Relaxed structures: TiVZn4

In TiVZn4, every V atom was replaced by Mo, Ta or W. Each began in the structure of TiVZn4, and the atoms and the lattice relaxed within its symmetry.

TiVZn4 (P4/mmm), relaxed in rev-vdW-DF2 (VASP):
{"group": "P4/mmm", "cell": {"a": 2.744, "c": 11.339}, "sites": [["Ti", "1a", 0, 0, 0], ["V", "1d", 0.5, 0.5, 0.5], ["Zn", "2g", 0, 0, 0.3368], ["Zn", "2h", 0.5, 0.5, 0.1732]]}

TiVZn4 (P4/mmm), relaxed in r2SCAN+SOC (our DFT code):
{"group": "P4/mmm", "cell": {"a": 2.746, "c": 11.18}, "sites": [["Ti", "1a", 0, 0, 0], ["V", "1d", 0.5, 0.5, 0.5], ["Zn", "2g", 0, 0, 0.3354], ["Zn", "2h", 0.5, 0.5, 0.1751]]}

TiVZn4 (P4/mmm), relaxed in OFR2 (VASP):
{"group": "P4/mmm", "cell": {"a": 2.726, "c": 11.188}, "sites": [["Ti", "1a", 0, 0, 0], ["V", "1d", 0.5, 0.5, 0.5], ["Zn", "2g", 0, 0, 0.3354], ["Zn", "2h", 0.5, 0.5, 0.1744]]}

TiVZn4 (P4/mmm), relaxed in HSE06 (our DFT code):
{"group": "P4/mmm", "cell": {"a": 2.748, "c": 11.429}, "sites": [["Ti", "1a", 0, 0, 0], ["V", "1d", 0.5, 0.5, 0.5], ["Zn", "2g", 0, 0, 0.3376], ["Zn", "2h", 0.5, 0.5, 0.1732]]}

TiVZn4 (P4/mmm), relaxed in HSEsol+SOC (our DFT code):
{"group": "P4/mmm", "cell": {"a": 2.719, "c": 11.259}, "sites": [["Ti", "1a", 0, 0, 0], ["V", "1d", 0.5, 0.5, 0.5], ["Zn", "2g", 0, 0, 0.3369], ["Zn", "2h", 0.5, 0.5, 0.174]]}

TiMoZn4 (P4/mmm), relaxed in PBEsol (our DFT code):
{"group": "P4/mmm", "cell": {"a": 2.679, "c": 11.853}, "sites": [["Mo", "1d", 0.5, 0.5, 0.5], ["Ti", "1a", 0, 0, 0], ["Zn", "2g", 0, 0, 0.3297], ["Zn", "2h", 0.5, 0.5, 0.1694]]}

TiMoZn4 (P4/mmm), relaxed in rev-vdW-DF2 (VASP):
{"group": "P4/mmm", "cell": {"a": 2.698, "c": 12.04}, "sites": [["Mo", "1d", 0.5, 0.5, 0.5], ["Ti", "1a", 0, 0, 0], ["Zn", "2g", 0, 0, 0.3306], ["Zn", "2h", 0.5, 0.5, 0.1685]]}

TiMoZn4 (P4/mmm), relaxed in r2SCAN+SOC (our DFT code):
{"group": "P4/mmm", "cell": {"a": 2.712, "c": 11.773}, "sites": [["Mo", "1d", 0.5, 0.5, 0.5], ["Ti", "1a", 0, 0, 0], ["Zn", "2g", 0, 0, 0.3288], ["Zn", "2h", 0.5, 0.5, 0.1697]]}

TiMoZn4 (P4/mmm), relaxed in OFR2 (VASP):
{"group": "P4/mmm", "cell": {"a": 2.701, "c": 11.701}, "sites": [["Mo", "1d", 0.5, 0.5, 0.5], ["Ti", "1a", 0, 0, 0], ["Zn", "2g", 0, 0, 0.3288], ["Zn", "2h", 0.5, 0.5, 0.1695]]}

TiMoZn4 (P4/mmm), relaxed in HSE06 (our DFT code):
{"group": "P4/mmm", "cell": {"a": 2.72, "c": 11.989}, "sites": [["Mo", "1d", 0.5, 0.5, 0.5], ["Ti", "1a", 0, 0, 0], ["Zn", "2g", 0, 0, 0.3318], ["Zn", "2h", 0.5, 0.5, 0.1682]]}

TiMoZn4 (P4/mmm), relaxed in HSEsol+SOC (our DFT code):
{"group": "P4/mmm", "cell": {"a": 2.693, "c": 11.818}, "sites": [["Mo", "1d", 0.5, 0.5, 0.5], ["Ti", "1a", 0, 0, 0], ["Zn", "2g", 0, 0, 0.3307], ["Zn", "2h", 0.5, 0.5, 0.1688]]}

TiTaZn4 (P4/mmm), relaxed in PBEsol (our DFT code):
{"group": "P4/mmm", "cell": {"a": 2.821, "c": 11.004}, "sites": [["Ta", "1d", 0.5, 0.5, 0.5], ["Ti", "1a", 0, 0, 0], ["Zn", "2g", 0, 0, 0.322], ["Zn", "2h", 0.5, 0.5, 0.1695]]}

TiTaZn4 (P4/mmm), relaxed in rev-vdW-DF2 (VASP):
{"group": "P4/mmm", "cell": {"a": 2.844, "c": 11.151}, "sites": [["Ta", "1d", 0.5, 0.5, 0.5], ["Ti", "1a", 0, 0, 0], ["Zn", "2g", 0, 0, 0.3231], ["Zn", "2h", 0.5, 0.5, 0.1682]]}

TiTaZn4 (P4/mmm), relaxed in r2SCAN+SOC (our DFT code):
{"group": "P4/mmm", "cell": {"a": 2.841, "c": 11.038}, "sites": [["Ta", "1d", 0.5, 0.5, 0.5], ["Ti", "1a", 0, 0, 0], ["Zn", "2g", 0, 0, 0.3219], ["Zn", "2h", 0.5, 0.5, 0.1701]]}

TiTaZn4 (P4/mmm), relaxed in OFR2 (VASP):
{"group": "P4/mmm", "cell": {"a": 2.829, "c": 11.014}, "sites": [["Ta", "1d", 0.5, 0.5, 0.5], ["Ti", "1a", 0, 0, 0], ["Zn", "2g", 0, 0, 0.3219], ["Zn", "2h", 0.5, 0.5, 0.1694]]}

TiTaZn4 (P4/mmm), relaxed in HSE06 (our DFT code):
{"group": "P4/mmm", "cell": {"a": 2.846, "c": 11.329}, "sites": [["Ta", "1d", 0.5, 0.5, 0.5], ["Ti", "1a", 0, 0, 0], ["Zn", "2g", 0, 0, 0.3245], ["Zn", "2h", 0.5, 0.5, 0.1676]]}

TiTaZn4 (P4/mmm), relaxed in HSEsol+SOC (our DFT code):
{"group": "P4/mmm", "cell": {"a": 2.819, "c": 11.154}, "sites": [["Ta", "1d", 0.5, 0.5, 0.5], ["Ti", "1a", 0, 0, 0], ["Zn", "2g", 0, 0, 0.3235], ["Zn", "2h", 0.5, 0.5, 0.1684]]}

TiWZn4 (P4/mmm), relaxed in PBEsol (our DFT code):
{"group": "P4/mmm", "cell": {"a": 2.69, "c": 11.812}, "sites": [["Ti", "1a", 0, 0, 0], ["W", "1d", 0.5, 0.5, 0.5], ["Zn", "2g", 0, 0, 0.3285], ["Zn", "2h", 0.5, 0.5, 0.1689]]}

TiWZn4 (P4/mmm), relaxed in rev-vdW-DF2 (VASP):
{"group": "P4/mmm", "cell": {"a": 2.698, "c": 12.069}, "sites": [["Ti", "1a", 0, 0, 0], ["W", "1d", 0.5, 0.5, 0.5], ["Zn", "2g", 0, 0, 0.33], ["Zn", "2h", 0.5, 0.5, 0.1681]]}

TiWZn4 (P4/mmm), relaxed in r2SCAN+SOC (our DFT code):
{"group": "P4/mmm", "cell": {"a": 2.716, "c": 11.776}, "sites": [["Ti", "1a", 0, 0, 0], ["W", "1d", 0.5, 0.5, 0.5], ["Zn", "2g", 0, 0, 0.3283], ["Zn", "2h", 0.5, 0.5, 0.1693]]}

TiWZn4 (P4/mmm), relaxed in OFR2 (VASP):
{"group": "P4/mmm", "cell": {"a": 2.704, "c": 11.718}, "sites": [["Ti", "1a", 0, 0, 0], ["W", "1d", 0.5, 0.5, 0.5], ["Zn", "2g", 0, 0, 0.3279], ["Zn", "2h", 0.5, 0.5, 0.1691]]}

TiWZn4 (P4/mmm), relaxed in HSE06 (our DFT code):
{"group": "P4/mmm", "cell": {"a": 2.723, "c": 12.017}, "sites": [["Ti", "1a", 0, 0, 0], ["W", "1d", 0.5, 0.5, 0.5], ["Zn", "2g", 0, 0, 0.3308], ["Zn", "2h", 0.5, 0.5, 0.1676]]}

TiWZn4 (P4/mmm), relaxed in HSEsol+SOC (our DFT code):
{"group": "P4/mmm", "cell": {"a": 2.703, "c": 11.801}, "sites": [["Ti", "1a", 0, 0, 0], ["W", "1d", 0.5, 0.5, 0.5], ["Zn", "2g", 0, 0, 0.3297], ["Zn", "2h", 0.5, 0.5, 0.1683]]}

TiTaZn4 (P4/mmm), held on the lattice of TiVZn4, relaxed in r2SCAN (our DFT code):
{"group": "P4/mmm", "cell": {"a": 2.746, "c": 11.18}, "sites": [["Ta", "1d", 0.5, 0.5, 0.5], ["Ti", "1a", 0, 0, 0], ["Zn", "2g", 0, 0, 0.3218], ["Zn", "2h", 0.5, 0.5, 0.1696]]}

TiTaZn4 (P4/mmm), held on the lattice of TiVZn4, relaxed in PBEsol (our DFT code):
{"group": "P4/mmm", "cell": {"a": 2.717, "c": 11.209}, "sites": [["Ta", "1d", 0.5, 0.5, 0.5], ["Ti", "1a", 0, 0, 0], ["Zn", "2g", 0, 0, 0.3223], ["Zn", "2h", 0.5, 0.5, 0.1689]]}

TiTaZn4 (P4/mmm), held on the lattice of TiVZn4, relaxed in rev-vdW-DF2 (VASP):
{"group": "P4/mmm", "cell": {"a": 2.744, "c": 11.34}, "sites": [["Ta", "1d", 0.5, 0.5, 0.5], ["Ti", "1a", 0, 0, 0], ["Zn", "2g", 0, 0, 0.3231], ["Zn", "2h", 0.5, 0.5, 0.1679]]}

TiTaZn4 (P4/mmm), held on the lattice of TiVZn4, relaxed in r2SCAN+SOC (our DFT code):
{"group": "P4/mmm", "cell": {"a": 2.746, "c": 11.179}, "sites": [["Ta", "1d", 0.5, 0.5, 0.5], ["Ti", "1a", 0, 0, 0], ["Zn", "2g", 0, 0, 0.3219], ["Zn", "2h", 0.5, 0.5, 0.1697]]}

TiTaZn4 (P4/mmm), held on the lattice of TiVZn4, relaxed in OFR2 (VASP):
{"group": "P4/mmm", "cell": {"a": 2.726, "c": 11.185}, "sites": [["Ta", "1d", 0.5, 0.5, 0.5], ["Ti", "1a", 0, 0, 0], ["Zn", "2g", 0, 0, 0.322], ["Zn", "2h", 0.5, 0.5, 0.1691]]}

TiTaZn4 (P4/mmm), held on the lattice of TiVZn4, relaxed in HSE06 (our DFT code):
{"group": "P4/mmm", "cell": {"a": 2.749, "c": 11.429}, "sites": [["Ta", "1d", 0.5, 0.5, 0.5], ["Ti", "1a", 0, 0, 0], ["Zn", "2g", 0, 0, 0.3241], ["Zn", "2h", 0.5, 0.5, 0.1681]]}

TiTaZn4 (P4/mmm), held on the lattice of TiVZn4, relaxed in HSEsol+SOC (our DFT code):
{"group": "P4/mmm", "cell": {"a": 2.719, "c": 11.26}, "sites": [["Ta", "1d", 0.5, 0.5, 0.5], ["Ti", "1a", 0, 0, 0], ["Zn", "2g", 0, 0, 0.3232], ["Zn", "2h", 0.5, 0.5, 0.1687]]}
